Relaxed structures: CdHgZn2Te4

In CdHgZn2Te4, every Te atom was replaced by O, S or Se. Each began in the structure of CdHgZn2Te4, and the atoms and the lattice relaxed within its symmetry.

CdHgZn2Te4 (R3m), relaxed in LDA (VASP):
{"group": "R3m", "cell": {"a": 4.397, "c": 43.283}, "sites": [["Cd", "3a", 0, 0, 0.8782], ["Hg", "3a", 0, 0, 0.1234], ["Te", "3a", 0, 0, 0.1873], ["Te", "3a", 0, 0, 0.4321], ["Te", "3a", 0, 0, 0.6874], ["Te", "3a", 0, 0, 0.9423], ["Zn", "3a", 0, 0, 0.3721], ["Zn", "3a", 0, 0, 0.6271]]}

CdHgZn2Te4 (R3m), relaxed in SOGGA (VASP):
{"group": "R3m", "cell": {"a": 4.422, "c": 43.527}, "sites": [["Cd", "3a", 0, 0, 0.8782], ["Hg", "3a", 0, 0, 0.1233], ["Te", "3a", 0, 0, 0.1871], ["Te", "3a", 0, 0, 0.4322], ["Te", "3a", 0, 0, 0.6875], ["Te", "3a", 0, 0, 0.9423], ["Zn", "3a", 0, 0, 0.3722], ["Zn", "3a", 0, 0, 0.6272]]}

CdHgZn2Te4 (R3m), relaxed in r2SCAN+D3(BJ)-ATM (our DFT code):
{"group": "R3m", "cell": {"a": 4.454, "c": 43.925}, "sites": [["Cd", "3a", 0, 0, 0.1218], ["Hg", "3a", 0, 0, 0.8766], ["Te", "3a", 0, 0, 0.0577], ["Te", "3a", 0, 0, 0.3126], ["Te", "3a", 0, 0, 0.5679], ["Te", "3a", 0, 0, 0.8129], ["Zn", "3a", 0, 0, 0.3727], ["Zn", "3a", 0, 0, 0.6278]]}

CdHgZn2O4 (R3m), relaxed in PBEsol (our DFT code):
{"group": "R3m", "cell": {"a": 3.339, "c": 34.717}, "sites": [["Cd", "3a", 0, 0, 0.1177], ["Hg", "3a", 0, 0, 0.8749], ["O", "3a", 0, 0, 0.0551], ["O", "3a", 0, 0, 0.3146], ["O", "3a", 0, 0, 0.5748], ["O", "3a", 0, 0, 0.8121], ["Zn", "3a", 0, 0, 0.3706], ["Zn", "3a", 0, 0, 0.63]]}

CdHgZn2O4 (R3m), relaxed in LDA (VASP):
{"group": "R3m", "cell": {"a": 3.3, "c": 34.58}, "sites": [["Cd", "3a", 0, 0, 0.1173], ["Hg", "3a", 0, 0, 0.8748], ["O", "3a", 0, 0, 0.0549], ["O", "3a", 0, 0, 0.3148], ["O", "3a", 0, 0, 0.5753], ["O", "3a", 0, 0, 0.8123], ["Zn", "3a", 0, 0, 0.3704], ["Zn", "3a", 0, 0, 0.6301]]}

CdHgZn2O4 (R3m), relaxed in r2SCAN+D3(BJ)-ATM (our DFT code):
{"group": "R3m", "cell": {"a": 3.337, "c": 34.782}, "sites": [["Cd", "3a", 0, 0, 0.1176], ["Hg", "3a", 0, 0, 0.875], ["O", "3a", 0, 0, 0.0551], ["O", "3a", 0, 0, 0.3147], ["O", "3a", 0, 0, 0.5751], ["O", "3a", 0, 0, 0.8121], ["Zn", "3a", 0, 0, 0.3704], ["Zn", "3a", 0, 0, 0.63]]}

CdHgZn2O4 (R3m), relaxed in HSE06 (our DFT code):
{"group": "R3m", "cell": {"a": 3.377, "c": 34.566}, "sites": [["Cd", "3a", 0, 0, 0.8814], ["Hg", "3a", 0, 0, 0.1244], ["O", "3a", 0, 0, 0.188], ["O", "3a", 0, 0, 0.4263], ["O", "3a", 0, 0, 0.6857], ["O", "3a", 0, 0, 0.9445], ["Zn", "3a", 0, 0, 0.3704], ["Zn", "3a", 0, 0, 0.6293]]}

CdHgZn2S4 (R3m), relaxed in LDA (VASP):
{"group": "R3m", "cell": {"a": 3.909, "c": 38.894}, "sites": [["Cd", "3a", 0, 0, 0.1205], ["Hg", "3a", 0, 0, 0.8764], ["S", "3a", 0, 0, 0.0565], ["S", "3a", 0, 0, 0.313], ["S", "3a", 0, 0, 0.5701], ["S", "3a", 0, 0, 0.8127], ["Zn", "3a", 0, 0, 0.3721], ["Zn", "3a", 0, 0, 0.6288]]}

CdHgZn2S4 (R3m), relaxed in r2SCAN+D3(BJ)-ATM (our DFT code):
{"group": "R3m", "cell": {"a": 3.955, "c": 39.418}, "sites": [["Cd", "3a", 0, 0, 0.1205], ["Hg", "3a", 0, 0, 0.8764], ["S", "3a", 0, 0, 0.0566], ["S", "3a", 0, 0, 0.313], ["S", "3a", 0, 0, 0.5701], ["S", "3a", 0, 0, 0.8128], ["Zn", "3a", 0, 0, 0.3719], ["Zn", "3a", 0, 0, 0.6287]]}

CdHgZn2Se4 (R3m), relaxed in LDA (VASP):
{"group": "R3m", "cell": {"a": 4.102, "c": 40.615}, "sites": [["Cd", "3a", 0, 0, 0.8791], ["Hg", "3a", 0, 0, 0.1235], ["Se", "3a", 0, 0, 0.1874], ["Se", "3a", 0, 0, 0.4307], ["Se", "3a", 0, 0, 0.6872], ["Se", "3a", 0, 0, 0.9431], ["Zn", "3a", 0, 0, 0.3714], ["Zn", "3a", 0, 0, 0.6276]]}

CdHgZn2Se4 (R3m), relaxed in SOGGA (VASP):
{"group": "R3m", "cell": {"a": 4.128, "c": 40.85}, "sites": [["Cd", "3a", 0, 0, 0.121], ["Hg", "3a", 0, 0, 0.8766], ["Se", "3a", 0, 0, 0.0569], ["Se", "3a", 0, 0, 0.3127], ["Se", "3a", 0, 0, 0.5691], ["Se", "3a", 0, 0, 0.8127], ["Zn", "3a", 0, 0, 0.3724], ["Zn", "3a", 0, 0, 0.6285]]}

CdHgZn2Se4 (R3m), relaxed in r2SCAN+D3(BJ)-ATM (our DFT code):
{"group": "R3m", "cell": {"a": 4.147, "c": 41.146}, "sites": [["Cd", "3a", 0, 0, 0.879], ["Hg", "3a", 0, 0, 0.1235], ["Se", "3a", 0, 0, 0.1873], ["Se", "3a", 0, 0, 0.4307], ["Se", "3a", 0, 0, 0.6872], ["Se", "3a", 0, 0, 0.9431], ["Zn", "3a", 0, 0, 0.3715], ["Zn", "3a", 0, 0, 0.6277]]}

CdHgZn2Se4 (R3m), relaxed in HSE06 (our DFT code):
{"group": "R3m", "cell": {"a": 4.187, "c": 41.307}, "sites": [["Cd", "3a", 0, 0, 0.8784], ["Hg", "3a", 0, 0, 0.1233], ["Se", "3a", 0, 0, 0.1873], ["Se", "3a", 0, 0, 0.4315], ["Se", "3a", 0, 0, 0.6873], ["Se", "3a", 0, 0, 0.9427], ["Zn", "3a", 0, 0, 0.3719], ["Zn", "3a", 0, 0, 0.6276]]}
